Tetragonal BaPdGa from first principles

The starting structure is a calculated one from the Alexandria database (agm002066438).

Method
We optimised the atoms and lattice with plane-wave PBEsol, keeping the symmetry. For comparison we relaxed it with the machine-learned potential MACE-MPA-0.

Computing times, on virtual CPUs of a shared AMD EPYC server
Method | k-points | One run
PBEsol | 8×8×5 | 30 s on 1 CPU
r2SCAN | 8×8×5 | 31 s on 1 CPU
HSE06 | 7×7×4 | 44 s on 4 CPUs
HISS | 7×7×4 | 44 s on 4 CPUs
MACE-MPA-0 | n/a | under 1 s on 1 CPU
One run is the wall time to compute the 6-atom cell from scratch, at fixed geometry with those k-points, plus any analysis of its bands, orbitals and charges, which differs between methods.

PBEsol: This metal's shear constants change too much with the k-mesh or smearing to give. The plasma energy is the unscreened one, from the bands' slopes on the Fermi surface, which was sampled on a fine grid of its own, and not on the k-mesh. It is not the plasmon's energy, which is shifted by transitions between bands. Among metals that have been measured, Drude fits to optical data mostly come within 10% of such values for simple and noble metals. They are up to about 40% lower for transition metals and their compounds, and lower still for strongly correlated ones. The mean over directions is a root mean square. The product ρλ of resistivity and mean free path follows from the Fermi surface alone, which was sampled on a fine grid of its own, and not on the k-mesh. It assumes one mean free path λ for all electrons, and gives neither ρ nor λ by itself. The smaller it is, the less resistivity a thin film's or wire's surfaces add. As a guide to real films it is rough: among metals that have been measured, fits to resistivity against thickness match it for some, and are larger for most, at times tenfold. The mean over directions is a harmonic one, and can be far from the value in any one direction: here the values in the basal plane and along c differ by a factor of up to 1.5.

Structure
The crystal is tetragonal (P4/nmm). Its primitive cell in fractional coordinates:
a, b, c = 4.573, 4.573, 7.714 Å; α, β, γ = 90°, 90°, 90°
Ga 0.5 0 0.8519
Ga 0 0.5 0.1481
Pd 0 0 0
Pd 0.5 0.5 0
Ba 0.5 0 0.3092
Ba 0 0.5 0.6908

Properties
Formation energy (eV/atom): PBEsol gives −0.607, MACE-MPA-0 gives −0.613
Volume per atom (Å³): PBEsol gives 26.88, MACE-MPA-0 gives 29.19
Drude plasma energy (mean over directions), in eV: PBEsol gives 3.50
Resistivity times mean free path, ρλ (mean over directions), in 10⁻¹⁶ Ω m²: PBEsol gives 19.1

It has no band gap in PBEsol, and the states at the Fermi level are mainly Ga p and Ba d. It has none in HSE06 or HISS either.

Stability
At 0 K, PBEsol finds an imaginary vibration in a supercell of 108 atoms, which may only come from too few k-points.